Relaxed structures: TiCoSb

In TiCoSb, a fraction x of the Sb atoms was replaced by As. Every composition used one cell of 12 atoms with 4 of these sites, and the atoms and the lattice relaxed.

TiCoSb (F-43m), relaxed in PBE (VASP):
{"group": "F-43m", "cell": {"a": 5.89}, "sites": [["Co", "4d", 0.25, 0.25, 0.75], ["Sb", "4b", 0, 0, 0.5], ["Ti", "4a", 0, 0, 0]]}

Ti4Co4Sb3As (P-43m), relaxed in PBEsol (our DFT code):
{"group": "P-43m", "cell": {"a": 5.753}, "sites": [["As", "1b", 0.5, 0.5, 0.5], ["Co", "4e", 0.2557, 0.2557, 0.7443], ["Sb", "3d", 0, 0, 0.5], ["Ti", "1a", 0, 0, 0], ["Ti", "3c", 0, 0.5, 0.5]]}

Ti2Co2SbAs (P-4m2), relaxed in PBE (VASP):
{"group": "P-4m2", "cell": {"a": 4.068, "c": 5.76}, "sites": [["As", "1d", 0, 0, 0.5], ["Co", "2g", 0, 0.5, 0.2604], ["Sb", "1b", 0.5, 0.5, 0], ["Ti", "1a", 0, 0, 0], ["Ti", "1c", 0.5, 0.5, 0.5]]}

Ti2Co2SbAs (P-4m2), relaxed in PBEsol (our DFT code):
{"group": "P-4m2", "cell": {"a": 4.018, "c": 5.69}, "sites": [["As", "1d", 0, 0, 0.5], ["Co", "2g", 0, 0.5, 0.2607], ["Sb", "1b", 0.5, 0.5, 0], ["Ti", "1a", 0, 0, 0], ["Ti", "1c", 0.5, 0.5, 0.5]]}

Ti2Co2SbAs (P-4m2), relaxed in r2SCAN+rVV10 (our DFT code):
{"group": "P-4m2", "cell": {"a": 4.029, "c": 5.705}, "sites": [["As", "1d", 0, 0, 0.5], ["Co", "2g", 0, 0.5, 0.2602], ["Sb", "1b", 0.5, 0.5, 0], ["Ti", "1a", 0, 0, 0], ["Ti", "1c", 0.5, 0.5, 0.5]]}

Ti4Co4SbAs3 (P-43m), relaxed in PBEsol (our DFT code):
{"group": "P-43m", "cell": {"a": 5.613}, "sites": [["As", "3d", 0, 0, 0.5], ["Co", "4e", 0.2449, 0.2449, 0.7551], ["Sb", "1b", 0.5, 0.5, 0.5], ["Ti", "1a", 0, 0, 0], ["Ti", "3c", 0, 0.5, 0.5]]}

TiCoAs (F-43m), relaxed in PBE (VASP):
{"group": "F-43m", "cell": {"a": 5.606}, "sites": [["As", "4b", 0, 0, 0.5], ["Co", "4d", 0.25, 0.25, 0.75], ["Ti", "4a", 0, 0, 0]]}

TiCoAs (F-43m), relaxed in r2SCAN+rVV10 (our DFT code):
{"group": "F-43m", "cell": {"a": 5.551}, "sites": [["As", "4b", 0, 0, 0.5], ["Co", "4d", 0.25, 0.25, 0.75], ["Ti", "4a", 0, 0, 0]]}
